Relaxed structures from a DFT study of interstitial As in CaF2 (Fm-3m)

They can include metastable forms and reference structures, such as a clean host or a free molecule. Learned potentials proposed many of the starting structures, and made any amorphous part.

A periodic cell (AsCa20F40, charge -1), relaxed in HSE06:
61
Lattice="-2.7192 5.4383 8.1575 8.1575 5.4383 2.7192 -8.1575 5.4383 -2.7192" pbc="T T T"
F -6.781 6.819 -1.306
F -4.05 6.831 -1.295
Ca -2.669 8.283 -0.098
Ca 0.04 0.073 0.036
Ca -2.706 2.769 0.069
Ca -5.374 5.475 0.054
F -3.577 4.592 1.061
F -1.193 7.006 1.229
F 1.435 6.827 1.315
F -4.019 9.624 1.316
F 1.397 9.57 1.293
F 1.447 4.086 1.364
F -1.117 4.209 1.407
F -6.75 6.769 1.375
F -3.931 7.051 1.384
F -1.33 9.621 1.381
Ca 0.064 8.274 2.647
Ca 0.038 2.757 2.75
Ca 2.764 5.423 2.657
Ca -2.358 5.793 2.663
Ca -5.359 8.126 2.749
Ca -2.725 10.932 2.704
F 1.204 6.577 3.922
F 1.424 9.429 3.917
F 3.975 6.831 3.997
F -4.173 11.98 4.043
F 1.46 4.008 4.101
F -1.211 4.145 4.093
F 6.798 6.881 4.104
F -1.246 6.972 4.144
F -6.763 9.392 4.069
F -9.509 9.493 4.073
F -4.048 9.498 4.095
F -1.329 9.597 4.058
F -1.351 12.279 4.066
F -3.957 6.972 4.184
Ca -2.772 13.601 5.339
Ca 0.047 10.856 5.401
Ca -0.04 5.319 5.488
Ca 2.302 7.643 5.462
Ca -2.687 8.246 5.491
Ca -5.428 10.815 5.517
As 3.927 9.536 5.876
F 0.915 9.141 6.499
F -1.318 12.261 6.737
F -1.383 6.813 6.816
F -6.838 9.493 6.773
F -1.476 9.584 6.832
F 1.387 12.127 6.82
F -4.041 12.259 6.771
F -4.053 6.889 6.866
F -4.112 9.554 6.86
F 1.186 6.503 6.975
F 3.148 8.742 7.633
Ca -2.656 10.942 8.118
Ca 0.027 13.576 8.129
Ca -0.014 8.136 8.206
Ca 2.827 10.97 8.178
F 1.38 9.586 9.444
F 1.42 12.271 9.505
F 4.202 9.664 9.613

A periodic cell (AsCa20F40, charge -2, net moment 1 μB), relaxed in HSE06:
61
Lattice="-2.7192 5.4383 8.1575 8.1575 5.4383 2.7192 -8.1575 5.4383 -2.7192" pbc="T T T"
As -4.154 6.803 -1.079
Ca -2.816 2.857 -0.023
Ca -5.685 5.07 0.107
Ca -2.526 8.433 0.176
F 1.052 1.658 1.129
F 1.384 6.829 1.181
F 1.245 9.648 1.186
F -1.36 4.202 1.318
F 1.38 4.248 1.314
F -6.737 6.752 1.314
F -1.166 6.914 1.316
F -4.059 9.799 1.315
F -4.056 4.347 1.504
F -1.24 9.721 1.459
F -3.585 7.38 1.897
Ca 0.026 2.844 2.646
Ca 2.774 5.646 2.646
Ca -5.413 8.258 2.644
Ca -2.647 5.597 2.727
Ca 0.152 8.156 2.684
F 2.685 8.297 2.74
Ca -2.667 11.001 2.714
F 1.383 4.071 4.016
F -1.318 4.209 4.033
F 1.296 6.69 4.028
F -1.314 6.932 4.034
F -9.481 9.642 4.02
F -6.753 9.613 3.972
F -4.043 9.565 3.995
F -3.999 12.34 4.023
F 4.159 6.896 4.143
F 6.7 6.944 4.076
F -1.406 9.659 4.089
F -1.287 12.379 4.055
F -4.049 6.802 4.242
F 1.119 9.488 4.289
Ca 2.752 8.214 5.338
Ca -5.299 10.958 5.295
Ca 0.035 5.5 5.421
Ca -2.718 8.249 5.38
Ca -2.652 13.72 5.405
Ca -0.007 11.025 5.46
F 1.412 6.915 6.587
F -6.607 9.522 6.582
F -1.34 6.913 6.663
F -4.006 9.596 6.74
F -1.367 9.664 6.73
F -3.782 12.315 6.675
F -1.221 12.4 6.746
F 1.43 12.352 6.737
F -4.069 6.937 6.839
F 4.116 9.567 6.811
F 1.382 9.655 6.808
Ca -0.056 8.314 8.033
Ca -2.717 5.624 8.085
Ca 2.749 10.925 8.149
Ca -2.715 10.967 8.091
Ca 0.064 13.704 8.187
F 1.467 12.281 9.41
F 4.154 9.648 9.529
F 1.394 9.71 9.519

A periodic cell (AsCa20F40, charge -3), relaxed in HSE06:
61
Lattice="-2.7192 5.4383 8.1575 8.1575 5.4383 2.7192 -8.1575 5.4383 -2.7192" pbc="T T T"
F -3.588 6.11 -0.539
Ca -5.636 5.195 -0.196
Ca -2.738 8.051 -0.071
Ca -2.835 2.744 -0.03
Ca -0.303 10.654 0.28
F 1.673 6.486 0.949
F -1.335 3.962 1.248
F 1.048 8.957 1.249
F 1.37 3.992 1.276
F -6.414 6.729 1.346
F -4.077 4.176 1.38
F -1.134 6.661 1.406
F -4.17 9.737 1.382
F 4.119 4.101 1.453
F -1.636 9.272 1.465
F -3.699 7.198 1.752
Ca 0.087 2.553 2.521
Ca 2.679 5.406 2.642
F 0.122 11.019 2.567
Ca -2.662 5.45 2.651
Ca -5.377 8.265 2.727
Ca -2.735 10.824 2.759
Ca -0.158 8.126 2.892
F 1.021 6.418 3.601
F -9.498 9.284 3.722
F -6.578 9.888 3.83
F -1.306 4.112 3.862
F -4.068 12.138 3.935
F 1.346 3.848 3.955
F 6.449 6.754 3.999
F 3.758 6.976 4.001
F -6.85 7.125 3.985
F 1.439 9.328 4
F -1.408 12.373 3.987
F -4.018 9.492 4.142
F -4.166 6.819 4.221
F -1.571 6.794 4.215
F -1.423 9.524 4.151
Ca 0.068 11.002 5.118
Ca -2.796 13.531 5.335
Ca -0.068 5.448 5.378
Ca -2.781 8.173 5.539
Ca -5.658 11.034 5.545
As -8.795 11.717 5.464
Ca 2.738 8.282 5.556
F 0.637 7.652 5.761
F -1.354 12.136 6.548
F 1.523 10.057 6.584
F -6.92 9.248 6.686
F -1.406 9.584 6.678
F -4.191 9.521 6.771
F 4.196 9.588 6.786
F -3.945 12.229 6.801
F -3.989 6.767 6.867
F 2.359 7.872 7.916
Ca 0.247 8.689 7.857
Ca -0.134 13.637 7.975
Ca -2.698 10.822 8.09
Ca 2.828 10.899 8.219
F 1.507 12.126 9.519
F 4.088 9.473 9.552

A periodic cell (AsCa20F40, charge +5), relaxed in HSE06:
61
Lattice="-2.7192 5.4383 8.1575 8.1575 5.4383 2.7192 -8.1575 5.4383 -2.7192" pbc="T T T"
F -4.07 4.054 -1.347
F -6.791 4.991 -1.331
As -6.807 6.701 -1.306
F -5.08 6.735 -1.276
Ca -2.634 2.651 -0.141
Ca -2.753 8.063 0.162
Ca -5.125 4.858 0.357
F -6.844 6.667 0.433
F 1.952 5.229 0.717
F -4.167 6.608 1.325
F -0.388 1.241 1.384
F -1.248 3.981 1.365
F -4.101 9.427 1.382
F -1.361 9.466 1.363
F 1.311 2.97 1.467
F -3.813 3.759 1.542
F 4.155 3.942 1.46
F -1.348 6.701 1.517
F 1.448 7.875 1.475
Ca 2.907 5.494 2.706
Ca -5.397 8.168 2.709
Ca -2.75 5.428 2.845
Ca -2.797 10.707 2.766
Ca -0.101 8.011 2.944
Ca -0.389 3.038 3.101
F 1.321 3.984 4.037
F 4.45 6.656 3.972
F -1.401 12.197 3.964
F 1.485 6.67 4.128
F -4.115 6.778 4.055
F -6.765 9.449 4.061
F -4.125 9.439 4.072
F -1.45 9.45 4.053
F 1.318 9.45 4.076
F -4.142 12.08 4.057
F -9.457 9.464 4.164
F -1.554 4.203 4.365
F -1.326 6.758 4.448
Ca -2.837 8.15 5.389
Ca -5.457 10.731 5.38
Ca -0.188 10.767 5.38
Ca -2.891 13.412 5.393
Ca 0.13 5.378 5.529
Ca 2.76 8.012 5.503
F 1.254 12.222 6.328
F 1.491 9.674 6.59
F -1.418 9.324 6.685
F -1.544 12.148 6.686
F -3.927 6.628 6.835
F -4.091 9.446 6.763
F 4.057 9.428 6.788
F -4.438 12.092 6.874
F 1.247 6.872 6.963
F -1.348 6.743 7.845
Ca -3.005 15.772 7.836
Ca 0.234 8.709 7.957
Ca 0.074 13.356 7.956
Ca 2.775 10.849 8.054
Ca -2.84 10.875 8.08
F 3.886 9.215 9.361
F 1.516 12.215 9.353

A periodic cell (AsCa20F40, charge +5), relaxed in DD-RSH-CAM:
61
Lattice="-2.7192 5.4383 8.1575 8.1575 5.4383 2.7192 -8.1575 5.4383 -2.7192" pbc="T T T"
F -4.049 4.078 -1.335
F -6.787 5.019 -1.335
As -6.806 6.693 -1.3
F -5.121 6.731 -1.267
Ca -2.653 2.657 -0.153
Ca -2.74 8.068 0.158
Ca -5.132 4.856 0.357
F -6.847 6.651 0.397
F 1.912 5.177 0.755
F -4.164 6.603 1.322
F -0.346 1.23 1.389
F -1.258 3.972 1.358
F -4.1 9.418 1.382
F -1.364 9.474 1.351
F 1.307 2.924 1.481
F -3.837 3.753 1.539
F 4.164 3.951 1.456
F -1.353 6.701 1.517
F 1.481 7.885 1.493
Ca 2.924 5.501 2.705
Ca -5.392 8.175 2.724
Ca -2.758 5.418 2.842
Ca -2.804 10.701 2.767
Ca -0.09 8.008 2.938
Ca -0.392 3.031 3.091
F 4.481 6.635 3.948
F -1.442 9.451 4.045
F -4.143 12.086 4.049
F -1.402 12.199 3.969
F 1.306 3.96 4.057
F 1.498 6.667 4.139
F -4.113 6.774 4.056
F -4.118 9.44 4.07
F 1.318 9.449 4.089
F -6.76 9.464 4.066
F -9.458 9.48 4.16
F -1.552 4.197 4.347
F -1.321 6.761 4.433
Ca -2.835 8.156 5.372
Ca -5.439 10.73 5.372
Ca -0.192 10.77 5.389
Ca -2.891 13.415 5.389
Ca 0.133 5.373 5.512
Ca 2.745 8.03 5.523
F 1.235 12.244 6.315
F 1.475 9.685 6.617
F -1.414 9.325 6.673
F -1.546 12.149 6.695
F -3.93 6.632 6.832
F -4.088 9.437 6.753
F 4.053 9.43 6.793
F -4.429 12.091 6.868
F 1.238 6.884 6.964
Ca -3.003 15.784 7.836
F -1.35 6.744 7.891
Ca 0.07 13.374 7.944
Ca 0.213 8.723 7.975
Ca 2.787 10.84 8.061
Ca -2.851 10.869 8.068
F 1.508 12.215 9.329
F 3.904 9.219 9.368

A periodic cell (AsCa20F40, charge +4, net moment 1 μB), relaxed in DD-RSH-CAM:
61
Lattice="-2.7192 5.4383 8.1575 8.1575 5.4383 2.7192 -8.1575 5.4383 -2.7192" pbc="T T T"
Ca -8.041 5.489 -2.573
F -4.121 6.786 -1.354
F -4.077 4.053 -1.294
F -6.756 6.848 -1.083
Ca -2.681 8.148 -0.134
Ca -2.706 2.741 -0.012
Ca -5.308 5.439 -0.006
Ca 0.027 5.451 0.199
F -4.019 9.529 1.144
F -1.413 4.12 1.317
F 1.358 4.088 1.347
F -1.38 6.8 1.269
F -4.023 6.892 1.328
F -1.258 9.46 1.286
F -4.163 4.064 1.405
F 1.341 6.803 1.402
F 1.407 9.532 1.522
F -6.168 6.158 2.195
Ca -2.654 10.814 2.296
Ca 2.737 5.476 2.637
Ca -0.041 2.871 2.66
Ca -2.767 5.494 2.68
Ca -0.074 8.098 2.692
Ca -5.199 8.413 2.695
F -3.038 12.544 3.808
F -4.226 10.17 3.885
F 4.134 6.774 3.954
F -1.735 9.462 3.983
F 1.429 3.987 4.064
F -1.301 4.104 4.079
F -1.338 6.734 4.085
F 1.447 6.88 4.107
F 6.886 6.859 4.132
F -6.791 9.337 4.09
F -4.167 7.018 4.16
F -9.435 9.666 4.173
F 0.923 9.708 4.159
F -0.355 11.947 4.483
Ca -2.573 11.002 5.329
Ca 0.122 5.449 5.419
Ca -2.578 7.922 5.533
Ca 3.045 7.977 5.492
Ca -5.714 10.801 5.477
As 0.602 10.805 5.51
Ca -2.704 14.041 5.548
F -4.198 12.32 6.297
F 1.51 9.655 6.485
F -3.922 9.662 6.583
F -1.321 9.61 6.726
F 1.54 6.867 6.803
F -1.719 12.385 6.844
F -1.223 6.813 6.909
F -3.989 6.867 6.905
F 4.055 9.662 6.856
F 0.842 11.902 6.871
Ca -0.119 13.635 8.242
Ca -0.002 8.14 8.252
Ca 2.822 10.991 8.307
F 1.391 9.547 9.323
F 1.388 12.299 9.443
F 4.101 9.676 9.61

A periodic cell (AsCa20F40, charge +3), relaxed in DD-RSH-CAM:
61
Lattice="-2.7192 5.4383 8.1575 8.1575 5.4383 2.7192 -8.1575 5.4383 -2.7192" pbc="T T T"
Ca -8.056 5.468 -2.64
F -6.739 6.836 -1.205
Ca -2.663 2.769 -0.051
Ca -5.279 5.465 -0.06
Ca -2.663 8.168 -0.051
Ca 0.006 5.472 0.24
F -1.276 9.519 1.317
F -4.001 9.561 1.275
F -4.089 4.087 1.353
F -1.384 4.111 1.366
F 1.37 4.107 1.409
F -1.38 6.831 1.369
F 1.373 6.832 1.41
F -4.081 6.853 1.351
F 1.423 9.539 1.503
F -6.732 6.612 1.606
Ca -2.622 10.907 2.441
Ca -0.034 2.8 2.715
Ca -2.737 5.471 2.707
Ca 2.758 5.469 2.678
Ca -0.028 8.143 2.721
Ca -5.247 8.323 2.719
F 4.157 6.817 3.996
F 6.88 6.859 4.034
F -1.415 9.491 4.035
F -1.397 12.319 4.036
F 1.432 4.037 4.091
F -1.319 4.163 4.083
F -4.101 6.836 4.099
F -1.319 6.775 4.086
F 1.434 6.888 4.092
F -6.725 9.471 4.079
F -9.434 9.594 4.135
F -3.94 9.639 4.102
F -3.929 12.188 4.103
F 1.382 9.737 4.298
Ca 0.094 5.468 5.429
Ca 2.91 8.055 5.434
Ca -5.543 10.91 5.413
Ca -2.421 10.908 5.429
Ca -2.65 7.93 5.469
As 0.595 10.907 5.46
Ca -2.652 13.886 5.468
F 1.412 9.762 6.602
F 1.371 12.074 6.629
F -3.959 9.615 6.694
F -3.97 12.198 6.695
F -4.015 6.809 6.836
F 1.434 6.917 6.801
F -6.739 9.549 6.782
F 4.063 9.546 6.818
F -6.745 12.265 6.783
F -1.276 6.782 6.859
F -1.421 9.496 6.858
F -1.438 12.321 6.859
Ca -0.041 8.154 8.23
Ca -0.037 13.655 8.223
Ca 2.836 10.911 8.282
F 1.396 9.536 9.402
F 1.399 12.28 9.412
F 4.14 9.569 9.556

A periodic cell (AsCa20F40, charge +2, net moment 1 μB), relaxed in DD-RSH-CAM:
61
Lattice="-2.7192 5.4383 8.1575 8.1575 5.4383 2.7192 -8.1575 5.4383 -2.7192" pbc="T T T"
Ca -8.065 5.469 -2.675
F -6.742 6.828 -1.305
Ca -5.319 5.47 -0.069
Ca -2.676 2.768 -0.032
Ca -2.675 8.17 -0.032
Ca 0.005 5.47 0.249
F -4.016 9.55 1.322
F -1.283 9.524 1.308
F -4.076 4.092 1.351
F -1.381 4.104 1.369
F 1.381 4.107 1.416
F -6.778 6.842 1.372
F -4.076 6.847 1.351
F -1.38 6.835 1.369
F 1.382 6.832 1.415
F 1.416 9.548 1.415
Ca -2.636 10.908 2.457
Ca -0.002 2.779 2.723
Ca -2.742 5.47 2.707
Ca 2.75 5.47 2.71
Ca -0.002 8.159 2.722
Ca -5.304 8.302 2.725
F 4.141 6.827 4.042
F 6.874 6.853 4.026
F -1.438 9.471 4.005
F -1.438 12.344 4.005
F 1.424 4.094 4.096
F -1.322 4.159 4.072
F -4.097 6.826 4.088
F -1.322 6.779 4.072
F 1.424 6.846 4.096
F -6.728 9.522 4.078
F 1.379 9.537 4.091
F -9.443 9.59 4.104
F -3.942 9.626 4.124
F -3.942 12.191 4.124
Ca 0.086 5.469 5.43
Ca 2.853 8.075 5.444
Ca -5.511 10.908 5.423
Ca -2.272 10.908 5.442
As 0.956 10.908 5.449
Ca -2.672 7.934 5.452
Ca -2.673 13.881 5.451
F -3.963 9.616 6.71
F -3.963 12.198 6.711
F -4.039 6.81 6.822
F -1.286 6.787 6.823
F 1.429 6.854 6.797
F -6.736 9.549 6.791
F 1.369 9.532 6.82
F 4.061 9.552 6.807
F -6.736 12.267 6.791
F 1.37 12.283 6.822
F -1.456 9.47 6.889
F -1.456 12.346 6.888
Ca -0.011 8.169 8.2
Ca -0.011 13.646 8.2
Ca 2.779 10.908 8.271
F 1.391 9.54 9.498
F 4.119 9.566 9.541
F 1.391 12.276 9.499

A periodic cell (AsCa20F40, charge +1), relaxed in DD-RSH-CAM:
61
Lattice="-2.7192 5.4383 8.1575 8.1575 5.4383 2.7192 -8.1575 5.4383 -2.7192" pbc="T T T"
F -4.088 4.14 -1.36
F -4.119 6.825 -1.364
F -6.723 6.923 -1.254
As 0 1.5 0.003
Ca -2.812 2.88 0.012
Ca 0.001 5.433 0.003
Ca -2.87 8.093 0.003
Ca -0.001 9.658 0.004
Ca -5.449 5.456 0.058
F -4.123 9.546 1.339
F -4.111 4.14 1.368
F 4.087 4.139 1.367
F -1.399 4.158 1.393
F 1.39 4.158 1.402
F -4.11 6.812 1.376
F -1.348 6.84 1.356
F 1.353 6.841 1.351
F -6.811 6.859 1.373
F -1.505 9.395 1.472
F 1.469 9.395 1.508
Ca -2.717 5.498 2.735
Ca 2.732 5.497 2.72
Ca -5.437 8.198 2.723
Ca -2.773 10.894 2.711
Ca 0.009 2.88 2.815
Ca -0.001 8.093 2.874
F -9.37 9.395 3.973
F -4.084 9.578 4.049
F -1.352 12.263 4.041
F -1.363 4.139 4.09
F 1.365 4.139 4.115
F -1.367 6.825 4.123
F 1.374 6.812 4.113
F -4.065 6.858 4.073
F 4.068 6.859 4.069
F -6.754 9.546 4.105
F 1.336 9.546 4.125
F -1.355 9.578 4.073
F -4.093 12.251 4.05
F 6.695 6.923 4.156
Ca -2.728 8.319 5.347
Ca -2.719 13.531 5.29
Ca 2.718 8.2 5.441
Ca -5.45 10.935 5.443
Ca -0.001 10.935 5.43
Ca 0.054 5.457 5.451
F -4.151 6.922 6.698
F -1.258 6.922 6.727
F 1.369 6.858 6.815
F 4.102 9.546 6.757
F -4.109 9.596 6.762
F -1.321 9.596 6.77
F 1.392 9.577 6.795
F -4.072 12.278 6.812
F -1.371 12.279 6.808
F 1.391 12.251 6.786
Ca 2.728 10.894 8.106
Ca 0.093 8.32 8.151
Ca 0.153 13.529 8.162
F 3.969 9.395 9.374
F 1.402 12.264 9.528

A periodic cell (AsCa20F40, net moment 1 μB), relaxed in DD-RSH-CAM:
61
Lattice="-2.7192 5.4383 8.1575 8.1575 5.4383 2.7192 -8.1575 5.4383 -2.7192" pbc="T T T"
F -6.863 6.831 -1.359
F -4.285 7.063 -1.22
Ca -2.697 2.713 0.008
Ca -5.492 5.468 0.003
Ca -2.73 8.263 0.041
Ca 0.005 10.839 0.031
Ca 0.016 5.505 0.053
F -4.14 9.611 1.205
F -4.057 4.091 1.277
F -1.351 6.837 1.299
F 1.404 6.845 1.316
F 1.309 9.522 1.346
F 1.347 4.151 1.391
F -6.84 6.776 1.364
F -4.081 6.793 1.373
F -1.375 9.546 1.411
F -1.3 4.028 1.454
Ca -2.705 5.362 2.636
Ca -5.442 8.108 2.634
Ca -2.76 10.948 2.627
Ca -0.019 2.684 2.733
Ca 2.738 5.505 2.658
Ca 0.056 8.151 2.68
F -3.564 9.033 3.495
F -1.151 6.534 3.896
F 1.378 4.026 4.027
F 1.424 6.786 4.045
F 4.091 6.851 4.014
F -9.499 9.442 4.044
F 1.421 9.541 4.04
F -6.738 9.607 3.988
F -4.191 12.299 3.959
F -1.36 3.966 4.105
F -3.939 6.605 4.104
F 6.779 6.795 4.075
F -1.413 12.125 4.063
F -1.129 9.271 4.227
Ca 0.089 5.305 5.361
Ca -2.297 7.63 5.367
Ca 2.711 8.228 5.368
As -4.019 9.54 5.384
Ca -0.033 10.842 5.449
Ca -2.759 13.579 5.407
Ca -5.856 11.389 5.481
F 1.219 7.028 6.686
F -6.99 9.729 6.658
F -4.231 12.469 6.717
F 4.074 9.478 6.754
F 1.35 9.614 6.785
F -1.395 12.197 6.781
F 1.39 12.303 6.768
F -1.202 6.582 6.887
F -3.958 6.783 6.855
F -1.408 9.462 6.883
F -4.539 10.028 7.28
Ca 2.758 10.918 8.139
Ca 0.031 13.644 8.108
Ca -0.081 8.309 8.198
F 1.365 9.641 9.443
F 4.087 9.596 9.525
F 1.418 12.352 9.475

A periodic cell (AsCa20F40, charge -1), relaxed in DD-RSH-CAM:
61
Lattice="-2.7192 5.4383 8.1575 8.1575 5.4383 2.7192 -8.1575 5.4383 -2.7192" pbc="T T T"
F -6.779 6.811 -1.31
F -4.053 6.834 -1.297
Ca -2.671 8.284 -0.09
Ca 0.035 0.071 0.043
Ca -2.706 2.78 0.076
Ca -5.372 5.47 0.053
F -3.554 4.619 1.032
F -1.175 7.014 1.212
F 1.437 6.819 1.318
F -4.016 9.627 1.31
F 1.391 9.558 1.284
F 1.457 4.076 1.365
F -1.099 4.218 1.41
F -6.745 6.773 1.38
F -3.913 7.062 1.4
F -1.328 9.625 1.393
Ca -2.332 5.793 2.622
Ca 0.058 8.271 2.648
Ca 2.757 5.415 2.661
Ca -2.728 10.929 2.711
Ca 0.043 2.751 2.753
Ca -5.357 8.126 2.754
F 1.2 6.576 3.935
F 1.395 9.442 3.896
F 3.971 6.812 4.001
F -4.182 11.996 4.049
F 1.466 4.009 4.101
F -1.193 4.134 4.093
F 6.795 6.884 4.113
F -1.26 6.968 4.125
F -6.772 9.386 4.061
F -9.518 9.49 4.069
F -4.05 9.517 4.094
F -1.337 9.591 4.066
F -1.35 12.267 4.073
F -3.987 7.002 4.216
Ca -2.764 13.595 5.35
Ca 0.06 10.837 5.402
Ca -0.048 5.313 5.484
Ca 2.311 7.625 5.461
Ca -2.685 8.247 5.488
Ca -5.431 10.812 5.513
As 3.901 9.553 5.872
F 0.895 9.079 6.465
F -1.323 12.256 6.742
F -1.381 6.804 6.811
F -6.84 9.495 6.76
F -1.474 9.581 6.833
F 1.373 12.119 6.835
F -4.044 12.261 6.765
F -4.046 6.897 6.888
F -4.109 9.558 6.857
F 1.191 6.488 6.965
F 3.177 8.8 7.608
Ca -2.651 10.939 8.113
Ca 0.025 13.577 8.129
Ca -0.017 8.125 8.2
Ca 2.832 11 8.214
F 1.381 9.587 9.44
F 1.416 12.275 9.52
F 4.19 9.666 9.629

A periodic cell (AsCa20F40, charge -2, net moment 1 μB), relaxed in DD-RSH-CAM:
61
Lattice="-2.7192 5.4383 8.1575 8.1575 5.4383 2.7192 -8.1575 5.4383 -2.7192" pbc="T T T"
As -4.164 6.798 -1.067
Ca -2.803 2.84 -0.025
Ca -5.675 5.035 0.135
Ca -2.537 8.459 0.205
F 1.006 1.73 1.06
F 1.384 6.844 1.18
F 1.252 9.657 1.203
F -1.361 4.212 1.318
F 1.378 4.274 1.315
F -6.746 6.729 1.313
F -1.16 6.93 1.303
F -4.062 9.811 1.325
F -4.055 4.323 1.52
F -1.237 9.733 1.464
F -3.553 7.416 1.941
Ca 0.017 2.854 2.641
Ca 2.777 5.659 2.641
Ca -5.417 8.261 2.646
Ca -2.647 5.598 2.73
Ca 0.157 8.151 2.682
F 2.679 8.288 2.748
Ca -2.667 11.009 2.719
F 1.375 4.06 4.021
F -1.324 4.212 4.032
F 1.292 6.683 4.017
F -1.31 6.931 4.022
F -9.48 9.644 4.021
F -6.75 9.613 3.97
F -4.045 9.563 3.998
F -4.007 12.328 4.016
F 4.157 6.897 4.139
F 6.694 6.944 4.085
F -1.411 9.668 4.094
F -1.291 12.385 4.055
F -4.043 6.79 4.25
F 1.12 9.474 4.293
Ca 2.753 8.201 5.346
Ca -5.293 10.937 5.3
Ca 0.034 5.496 5.414
Ca -2.717 8.245 5.372
Ca -2.651 13.717 5.404
Ca -0.01 11.024 5.456
F -1.337 6.915 6.641
F 1.41 6.904 6.569
F -6.592 9.488 6.579
F -3.755 12.272 6.637
F -3.997 9.58 6.74
F -1.371 9.672 6.725
F 1.436 12.35 6.734
F -1.209 12.404 6.744
F -4.066 6.922 6.84
F 4.111 9.561 6.824
F 1.371 9.659 6.809
Ca -0.079 8.334 8.02
Ca -2.709 5.62 8.081
Ca -2.713 10.973 8.09
Ca 2.748 10.923 8.153
Ca 0.068 13.7 8.185
F 1.465 12.287 9.41
F 4.156 9.636 9.545
F 1.395 9.74 9.525

A periodic cell (AsCa20F40, charge -3), relaxed in DD-RSH-CAM:
61
Lattice="-2.7192 5.4383 8.1575 8.1575 5.4383 2.7192 -8.1575 5.4383 -2.7192" pbc="T T T"
F -3.664 6.196 -0.595
Ca -5.663 5.24 -0.207
Ca -2.865 2.754 -0.025
Ca -2.705 8.055 -0.04
Ca -0.386 10.717 0.357
F 1.666 6.46 0.948
F -1.347 3.974 1.207
F 0.955 8.939 1.212
F 1.375 3.959 1.282
F 4.138 4.082 1.441
F -4.083 4.213 1.387
F -6.429 6.719 1.402
F -1.162 6.673 1.388
F -4.168 9.756 1.392
F -1.659 9.295 1.511
F -3.711 7.208 1.744
Ca 0.011 2.619 2.57
Ca 2.686 5.387 2.635
F 0.135 11.078 2.563
Ca -2.683 5.482 2.664
Ca -5.37 8.276 2.736
Ca -2.755 10.815 2.808
Ca -0.169 8.124 2.899
F 0.975 6.384 3.517
F -9.218 9.095 3.515
F -6.417 10.024 3.732
F -1.304 4.126 3.765
F 1.353 3.838 3.948
F 3.706 7.01 3.999
F 1.438 9.354 3.983
F -4.04 12.16 3.964
F -1.405 12.361 4.023
F 6.39 6.787 4.061
F -6.796 7.173 4.073
F -3.955 9.44 4.14
F -4.137 6.787 4.232
F -1.558 6.801 4.201
F -1.395 9.531 4.17
Ca 0.06 10.994 5.132
Ca -0.003 5.424 5.309
Ca -2.776 13.524 5.365
Ca -5.647 11.051 5.546
Ca -2.773 8.134 5.561
Ca 2.758 8.317 5.567
F 0.703 7.638 5.725
F 1.495 10.057 6.617
F -1.375 12.064 6.582
F -6.961 9.254 6.721
F -1.411 9.531 6.702
F -4.211 9.525 6.751
F 4.205 9.585 6.818
F -3.96 12.231 6.814
F -4.061 6.785 6.9
F 2.354 7.868 7.901
Ca 0.25 8.63 7.854
As -0.682 6.18 8.04
Ca -0.166 13.611 8.013
Ca -2.698 10.799 8.088
Ca 2.819 10.908 8.23
F 1.49 12.109 9.55
F 4.146 9.48 9.586

A periodic cell (AsCa20F40, atomic moments summing to 0.5 μB), relaxed in r2SCAN:
61
Lattice="-2.7192 5.4383 8.1575 8.1575 5.4383 2.7192 -8.1575 5.4383 -2.7192" pbc="T T T"
F -6.86 6.827 -1.354
F -4.279 7.057 -1.207
Ca -2.696 2.716 -0.029
Ca -5.485 5.467 -0.004
Ca 0.002 5.519 0.028
Ca -2.731 8.263 0.048
Ca 0.006 10.839 0.036
F -4.142 9.611 1.244
F -4.063 4.087 1.266
F -1.362 6.839 1.306
F 1.399 6.846 1.311
F 1.324 9.514 1.344
F -1.3 4.027 1.417
F 1.338 4.151 1.382
F -6.832 6.778 1.37
F -4.074 6.79 1.368
F -1.372 9.549 1.42
Ca -2.706 5.363 2.628
Ca -0.012 2.686 2.728
Ca 2.73 5.5 2.665
Ca -5.431 8.103 2.655
Ca 0.046 8.157 2.681
Ca -2.756 10.937 2.678
F -3.487 8.947 3.486
F -1.148 6.542 3.881
F 1.385 4.029 4.026
F 1.421 6.795 4.039
F 4.095 6.851 4.02
F -9.494 9.452 4.034
F 1.404 9.549 4.045
F -6.689 9.611 4.002
F -4.195 12.301 3.972
F -1.362 3.988 4.089
F -3.973 6.599 4.089
F 6.774 6.793 4.076
F -1.4 12.159 4.069
F -1.15 9.32 4.215
Ca 0.1 5.322 5.375
Ca -2.311 7.627 5.374
Ca 2.709 8.228 5.367
As -4.026 9.548 5.37
Ca -2.752 13.582 5.405
Ca -0.033 10.856 5.45
Ca -5.836 11.394 5.473
F 1.214 7.023 6.661
F -6.976 9.692 6.663
F -4.191 12.469 6.742
F 4.073 9.481 6.754
F 1.338 9.604 6.795
F -1.38 12.209 6.783
F 1.38 12.288 6.77
F -1.197 6.584 6.91
F -3.961 6.782 6.851
F -1.457 9.444 6.861
F -4.605 10.094 7.274
Ca 2.752 10.911 8.146
Ca 0.031 13.641 8.103
Ca -0.084 8.287 8.189
F 1.364 9.625 9.462
F 4.09 9.591 9.523
F 1.403 12.327 9.475
